Pb3ZnS2Te2 (P3m1)

This crystal was built from Cd3ZnS2Te2 (P3m1; itself made from CdS by substitution) by replacing Cd by Pb.

We optimised the atoms and lattice with plane-wave PBEsol in GPAW, keeping the symmetry. We then ran G0W0@HSE06 (VASP) on the result.

Computing times, on virtual CPUs of a shared Intel Xeon server
Method | k-points | One run
PBEsol (GPAW) | 6×6×2 | 86 s on 2 CPUs
PBE0 (VASP) | 4×4×1 | not given
HSE06 (VASP) | 4×4×1 | not given
G0W0@HSE06 (VASP) | 4×4×1 | not given
evGW0@PBEsol (VASP) | 4×4×1 | not given
One run is the wall time to compute the 8-atom cell from scratch, at fixed geometry with those k-points, plus any analysis of its bands, orbitals and charges, which differs between methods.

A machine-learned potential finds that this structure, once disturbed, distorts and gains at least 84 meV per atom. The G0W0@HSE06 k-mesh misses a band edge, which was reached by a step of 0.55 eV along the PBEsol bands. Spin-orbit coupling is left out of the properties listed below, though the crystal holds Pb and Te. The formation energy's elemental references include the S8 molecule.

Method | Band gap (eV) | Formation energy (eV/atom) | Volume per atom (Å³) | Harmonic-mean electron mass (m_e)
PBEsol | 0.93 | −0.290 | 34.45 | 0.428
G0W0@HSE06 | 1.64 | n/a | n/a | n/a

In PBEsol the gap is indirect; the valence edge is mainly S p, Te p and Pb s. The self-consistent evGW0@PBEsol in the program VASP gives a band gap of 1.44 eV. AK13 in the program VASP disagrees on the harmonic-mean electron mass, giving 0.759 m_e. The machine-learned potential SevenNet-0 disagrees on the formation energy, giving −0.424 eV/atom.

At 0 K, PBEsol finds a vibration that is very soft or unstable.

data_Pb3ZnS2Te2
_symmetry_space_group_name_H-M 'P3m1'
_symmetry_Int_Tables_number 156
_cell_length_a 4.341
_cell_length_b 4.341
_cell_length_c 16.89
_cell_angle_alpha 90
_cell_angle_beta 90
_cell_angle_gamma 120
loop_
_atom_site_label
_atom_site_fract_x
_atom_site_fract_y
_atom_site_fract_z
S1 0.3333 0.6667 0.4047
S2 0.3333 0.6667 0.9459
Zn1 0.3333 0.6667 0.2645
Pb1 0 0 0.0174
Pb2 0.3333 0.6667 0.7664
Pb3 0 0 0.4726
Te1 0 0 0.2162
Te2 0 0 0.6663